Relaxed structures: Ti5NbN6

In Ti5NbN6, every Nb atom was replaced by Mo, Hf or Ta. Each began in the structure of Ti5NbN6, and the atoms and the lattice relaxed within its symmetry.

Ti5NbN6 (P-3m1), relaxed in vdW-DF3-opt1 (Quantum ESPRESSO):
{"group": "P-3m1", "cell": {"a": 2.996, "c": 14.803}, "sites": [["N", "2c", 0, 0, 0.2462], ["N", "2d", "1/3", "2/3", 0.4086], ["N", "2d", "1/3", "2/3", 0.9181], ["Nb", "1b", 0, 0, 0.5], ["Ti", "1a", 0, 0, 0], ["Ti", "2d", "1/3", "2/3", 0.1639], ["Ti", "2d", "1/3", "2/3", 0.6717]]}

Ti5NbN6 (P-3m1), relaxed in r2SCAN+SOC (our DFT code):
{"group": "P-3m1", "cell": {"a": 3.005, "c": 14.862}, "sites": [["N", "2c", 0, 0, 0.2462], ["N", "2d", "1/3", "2/3", 0.4082], ["N", "2d", "1/3", "2/3", 0.9181], ["Nb", "1b", 0, 0, 0.5], ["Ti", "1a", 0, 0, 0], ["Ti", "2d", "1/3", "2/3", 0.1639], ["Ti", "2d", "1/3", "2/3", 0.6716]]}

Ti5NbN6 (P-3m1), relaxed in HSE06 (our DFT code):
{"group": "P-3m1", "cell": {"a": 2.988, "c": 14.756}, "sites": [["N", "2c", 0, 0, 0.2464], ["N", "2d", "1/3", "2/3", 0.4077], ["N", "2d", "1/3", "2/3", 0.9182], ["Nb", "1b", 0, 0, 0.5], ["Ti", "1a", 0, 0, 0], ["Ti", "2d", "1/3", "2/3", 0.164], ["Ti", "2d", "1/3", "2/3", 0.6709]]}

Ti5NbN6 (P-3m1), relaxed in HISS (our DFT code):
{"group": "P-3m1", "cell": {"a": 2.978, "c": 14.718}, "sites": [["N", "2c", 0, 0, 0.2463], ["N", "2d", "1/3", "2/3", 0.4069], ["N", "2d", "1/3", "2/3", 0.9183], ["Nb", "1b", 0, 0, 0.5], ["Ti", "1a", 0, 0, 0], ["Ti", "2d", "1/3", "2/3", 0.1639], ["Ti", "2d", "1/3", "2/3", 0.6709]]}

Ti5MoN6 (P-3m1), unstable to distortion according to a learned potential, relaxed in PBEsol (our DFT code):
{"group": "P-3m1", "cell": {"a": 2.969, "c": 14.731}, "sites": [["Mo", "1b", 0, 0, 0.5], ["N", "2c", 0, 0, 0.2481], ["N", "2d", "1/3", "2/3", 0.4107], ["N", "2d", "1/3", "2/3", 0.9177], ["Ti", "1a", 0, 0, 0], ["Ti", "2d", "1/3", "2/3", 0.1648], ["Ti", "2d", "1/3", "2/3", 0.671]]}

Ti5MoN6 (P-3m1), unstable to distortion according to a learned potential, relaxed in vdW-DF3-opt1 (Quantum ESPRESSO):
{"group": "P-3m1", "cell": {"a": 2.978, "c": 14.787}, "sites": [["Mo", "1b", 0, 0, 0.5], ["N", "2c", 0, 0, 0.248], ["N", "2d", "1/3", "2/3", 0.4103], ["N", "2d", "1/3", "2/3", 0.9178], ["Ti", "1a", 0, 0, 0], ["Ti", "2d", "1/3", "2/3", 0.1647], ["Ti", "2d", "1/3", "2/3", 0.6712]]}

Ti5MoN6 (P-3m1), unstable to distortion according to a learned potential, relaxed in r2SCAN+SOC (our DFT code):
{"group": "P-3m1", "cell": {"a": 2.988, "c": 14.842}, "sites": [["Mo", "1b", 0, 0, 0.5], ["N", "2c", 0, 0, 0.248], ["N", "2d", "1/3", "2/3", 0.4097], ["N", "2d", "1/3", "2/3", 0.9178], ["Ti", "1a", 0, 0, 0], ["Ti", "2d", "1/3", "2/3", 0.1647], ["Ti", "2d", "1/3", "2/3", 0.6709]]}

Ti5MoN6 (P-3m1), unstable to distortion according to a learned potential, relaxed in HSE06 (our DFT code):
{"group": "P-3m1", "cell": {"a": 2.967, "c": 14.766}, "sites": [["Mo", "1b", 0, 0, 0.5], ["N", "2c", 0, 0, 0.2483], ["N", "2d", "1/3", "2/3", 0.4091], ["N", "2d", "1/3", "2/3", 0.9181], ["Ti", "1a", 0, 0, 0], ["Ti", "2d", "1/3", "2/3", 0.1648], ["Ti", "2d", "1/3", "2/3", 0.6709]]}

Ti5MoN6 (P-3m1), unstable to distortion according to a learned potential, relaxed in HISS (our DFT code):
{"group": "P-3m1", "cell": {"a": 2.956, "c": 14.741}, "sites": [["Mo", "1b", 0, 0, 0.5], ["N", "2c", 0, 0, 0.2483], ["N", "2d", "1/3", "2/3", 0.4077], ["N", "2d", "1/3", "2/3", 0.9182], ["Ti", "1a", 0, 0, 0], ["Ti", "2d", "1/3", "2/3", 0.1645], ["Ti", "2d", "1/3", "2/3", 0.6709]]}

Ti5HfN6 (P-3m1), relaxed in r2SCAN (our DFT code):
{"group": "P-3m1", "cell": {"a": 3.037, "c": 14.804}, "sites": [["Hf", "1b", 0, 0, 0.5], ["N", "2c", 0, 0, 0.245], ["N", "2d", "1/3", "2/3", 0.4095], ["N", "2d", "1/3", "2/3", 0.9183], ["Ti", "1a", 0, 0, 0], ["Ti", "2d", "1/3", "2/3", 0.1638], ["Ti", "2d", "1/3", "2/3", 0.674]]}

Ti5HfN6 (P-3m1), relaxed in vdW-DF3-opt1 (Quantum ESPRESSO):
{"group": "P-3m1", "cell": {"a": 3.025, "c": 14.749}, "sites": [["Hf", "1b", 0, 0, 0.5], ["N", "2c", 0, 0, 0.2449], ["N", "2d", "1/3", "2/3", 0.409], ["N", "2d", "1/3", "2/3", 0.9184], ["Ti", "1a", 0, 0, 0], ["Ti", "2d", "1/3", "2/3", 0.1637], ["Ti", "2d", "1/3", "2/3", 0.674]]}

Ti5HfN6 (P-3m1), relaxed in r2SCAN+SOC (our DFT code):
{"group": "P-3m1", "cell": {"a": 3.036, "c": 14.802}, "sites": [["Hf", "1b", 0, 0, 0.5], ["N", "2c", 0, 0, 0.245], ["N", "2d", "1/3", "2/3", 0.4096], ["N", "2d", "1/3", "2/3", 0.9183], ["Ti", "1a", 0, 0, 0], ["Ti", "2d", "1/3", "2/3", 0.1638], ["Ti", "2d", "1/3", "2/3", 0.6739]]}

Ti5HfN6 (P-3m1), relaxed in HSE06 (our DFT code):
{"group": "P-3m1", "cell": {"a": 3.018, "c": 14.753}, "sites": [["Hf", "1b", 0, 0, 0.5], ["N", "2c", 0, 0, 0.2447], ["N", "2d", "1/3", "2/3", 0.4082], ["N", "2d", "1/3", "2/3", 0.9185], ["Ti", "1a", 0, 0, 0], ["Ti", "2d", "1/3", "2/3", 0.1635], ["Ti", "2d", "1/3", "2/3", 0.6743]]}

Ti5HfN6 (P-3m1), relaxed in HISS (our DFT code):
{"group": "P-3m1", "cell": {"a": 3.008, "c": 14.708}, "sites": [["Hf", "1b", 0, 0, 0.5], ["N", "2c", 0, 0, 0.2446], ["N", "2d", "1/3", "2/3", 0.4082], ["N", "2d", "1/3", "2/3", 0.9186], ["Ti", "1a", 0, 0, 0], ["Ti", "2d", "1/3", "2/3", 0.1635], ["Ti", "2d", "1/3", "2/3", 0.6744]]}

Ti5TaN6 (P-3m1), relaxed in r2SCAN (our DFT code):
{"group": "P-3m1", "cell": {"a": 3.007, "c": 14.835}, "sites": [["N", "2c", 0, 0, 0.2467], ["N", "2d", "1/3", "2/3", 0.4109], ["N", "2d", "1/3", "2/3", 0.918], ["Ta", "1b", 0, 0, 0.5], ["Ti", "1a", 0, 0, 0], ["Ti", "2d", "1/3", "2/3", 0.1643], ["Ti", "2d", "1/3", "2/3", 0.6718]]}

Ti5TaN6 (P-3m1), relaxed in PBEsol (our DFT code):
{"group": "P-3m1", "cell": {"a": 2.989, "c": 14.735}, "sites": [["N", "2c", 0, 0, 0.2465], ["N", "2d", "1/3", "2/3", 0.4107], ["N", "2d", "1/3", "2/3", 0.918], ["Ta", "1b", 0, 0, 0.5], ["Ti", "1a", 0, 0, 0], ["Ti", "2d", "1/3", "2/3", 0.1642], ["Ti", "2d", "1/3", "2/3", 0.672]]}

Ti5TaN6 (P-3m1), relaxed in vdW-DF3-opt1 (Quantum ESPRESSO):
{"group": "P-3m1", "cell": {"a": 2.998, "c": 14.784}, "sites": [["N", "2c", 0, 0, 0.2465], ["N", "2d", "1/3", "2/3", 0.4105], ["N", "2d", "1/3", "2/3", 0.918], ["Ta", "1b", 0, 0, 0.5], ["Ti", "1a", 0, 0, 0], ["Ti", "2d", "1/3", "2/3", 0.1642], ["Ti", "2d", "1/3", "2/3", 0.6721]]}

Ti5TaN6 (P-3m1), relaxed in r2SCAN+SOC (our DFT code):
{"group": "P-3m1", "cell": {"a": 3.007, "c": 14.834}, "sites": [["N", "2c", 0, 0, 0.2467], ["N", "2d", "1/3", "2/3", 0.411], ["N", "2d", "1/3", "2/3", 0.918], ["Ta", "1b", 0, 0, 0.5], ["Ti", "1a", 0, 0, 0], ["Ti", "2d", "1/3", "2/3", 0.1643], ["Ti", "2d", "1/3", "2/3", 0.6718]]}

Ti5TaN6 (P-3m1), relaxed in HSE06 (our DFT code):
{"group": "P-3m1", "cell": {"a": 2.992, "c": 14.729}, "sites": [["N", "2c", 0, 0, 0.2466], ["N", "2d", "1/3", "2/3", 0.41], ["N", "2d", "1/3", "2/3", 0.9181], ["Ta", "1b", 0, 0, 0.5], ["Ti", "1a", 0, 0, 0], ["Ti", "2d", "1/3", "2/3", 0.1644], ["Ti", "2d", "1/3", "2/3", 0.6715]]}

Ti5TaN6 (P-3m1), relaxed in HISS (our DFT code):
{"group": "P-3m1", "cell": {"a": 2.981, "c": 14.687}, "sites": [["N", "2c", 0, 0, 0.2465], ["N", "2d", "1/3", "2/3", 0.4096], ["N", "2d", "1/3", "2/3", 0.9181], ["Ta", "1b", 0, 0, 0.5], ["Ti", "1a", 0, 0, 0], ["Ti", "2d", "1/3", "2/3", 0.1644], ["Ti", "2d", "1/3", "2/3", 0.6714]]}
